Trigonal TaNb3Te8 from first principles

TaNb3Te8 was modelled from TaNb3Se8 (P3m1; itself made from NbSe2 by substitution) by replacing Se by Te.

PBE+D3(BJ): plane-wave DFT (GPAW), gave the structure

Computing times, on virtual CPUs of a shared server
Method | k-points | One run
PBE+D3(BJ) (GPAW) | 10×10×1 | 2.7 min on 2 CPUs
One run is the wall time to compute the 12-atom cell from scratch, at fixed geometry with those k-points, plus any analysis of its bands, orbitals and charges, which differs between methods.

The density of states is a broadened average over interpolated bands, and can be 20% or more from the value at the Fermi level itself. The k-mesh alone can make changes of about 3% in the density of states, so its trend here is hardly resolved.

The crystal is trigonal (P3m1). Its primitive cell in fractional coordinates:
a, b, c = 3.624, 3.624, 26.292 Å; α, β, γ = 90°, 90°, 120°
Te 0.6667 0.3333 0.9311
Te 0.3333 0.6667 0.6828
Te 0.3333 0.6667 0.317
Te 0.6667 0.3333 0.0699
Te 0.3333 0.6667 0.8221
Te 0.3333 0.6667 0.178
Te 0 0 0.4298
Te 0 0 0.5694
Nb 0 0 0.0005
Nb 0 0 0.247
Nb 0.6667 0.3333 0.4996
Ta 0 0 0.7529

Property | PBE+D3(BJ)
Formation energy (eV/atom) | −0.425
Volume per atom (Å³) | 24.92
Density of states within 0.4 eV of E_F (states/eV per atom) | 0.71

It has no band gap in PBE+D3(BJ), and the states at the Fermi level are mainly Nb d and Te p.